Rb3PS4 (I-43m)

Rb3PS4 was built from Rb3SbS4 (I-43m) by replacing Sb by P.

Method
HSE06: hybrid DFT (our DFT code), gave the structure
r2SCAN: meta-GGA DFT (our DFT code), relaxed for itself
MACE-MPA-0: machine-learned potential, relaxed for itself

Computing times, on virtual CPUs of a shared AMD EPYC server
Method | k-points | One run
HSE06 (our DFT code) | 4×4×4 | 49 s on 2 CPUs
HSE06 (VASP) | 3×3×3 | not given
r2SCAN (our DFT code) | 4×4×4 | 23 s on 1 CPU
r2SCAN+D3(BJ)-ATM (our DFT code) | 4×4×4 | 16 s on 1 CPU
CAM-B3LYP (VASP) | 3×3×3 | not given
MACE-MPA-0 | n/a | under 1 s on 1 CPU
One run is the wall time to compute the 8-atom cell from scratch, at fixed geometry with those k-points, plus any analysis of its bands, orbitals and charges, which differs between methods. Semilocal runs correct the energies, forces and stresses of HSE06 (VASP) for a coarse k-mesh, and a single run's time leaves them out.

A machine-learned potential finds that this structure, once disturbed, distorts and gains at least 10 meV per atom. The formation energy's elemental references include orthorhombic P and the S8 molecule.

Structure
{"space_group": "I-43m (No. 217)", "abc_angstrom": [7.99, 7.99, 7.99], "angles": [90, 90, 90], "sites": [["S", "8c", 0.3512, 0.3512, 0.3512], ["Rb", "6b", 0, 0, 0.5], ["P", "2a", 0, 0, 0]]}

P has 4 S at 2.06 Å.

Stability
At 0 K, HSE06 finds it unstable against strain, though r2SCAN+D3(BJ)-ATM in our DFT code finds no imaginary vibration at the zone centre.

Properties
Property | HSE06 | r2SCAN | MACE-MPA-0
Band gap (eV) | 3.73 | 3.20 | n/a
Formation energy (eV/atom) | −1.051 | −1.147 | −0.948
Volume per atom (Å³) | 31.88 | 31.20 | 32.40
Harmonic-mean electron mass (m_e) | 0.404 | 0.465 | n/a
Harmonic-mean hole mass (m_e) | 1.77 | 1.78 | n/a

In HSE06 the gap is indirect. CAM-B3LYP typically makes a semiconductor's gap 2.5 eV too wide. The hybrid CAM-B3LYP in the program VASP disagrees on the band gap, giving 6.53 eV. Local-orbital LDA in the program SIESTA disagrees on the volume per atom, giving 27.50 Å³.